Relaxed structures: Mo2S2SeTe

In Mo2S2SeTe, every Mo atom was replaced by Zr, Nb or Hf. Each began in the structure of Mo2S2SeTe, and the atoms and the lattice relaxed within its symmetry.

Hf2S2SeTe (P3m1), relaxed in PBE+D3(BJ) (GPAW):
{"group": "P3m1", "cell": {"a": 3.58, "c": 12.783}, "sites": [["Hf", "1a", 0, 0, 0.7672], ["Hf", "1b", "1/3", "2/3", 0.2437], ["S", "1a", 0, 0, 0.1228], ["S", "1a", 0, 0, 0.3653], ["Se", "1b", "1/3", "2/3", 0.8943], ["Te", "1b", "1/3", "2/3", 0.6067]]}

Hf2S2SeTe (P3m1), held on the lattice of Mo2S2SeTe, relaxed in PBE+D3(BJ) (GPAW):
{"group": "P3m1", "cell": {"a": 3.259, "c": 12.62}, "sites": [["Hf", "1a", 0, 0, 0.7696], ["Hf", "1b", "1/3", "2/3", 0.2426], ["S", "1a", 0, 0, 0.1144], ["S", "1a", 0, 0, 0.3729], ["Se", "1b", "1/3", "2/3", 0.9086], ["Te", "1b", "1/3", "2/3", 0.5919]]}
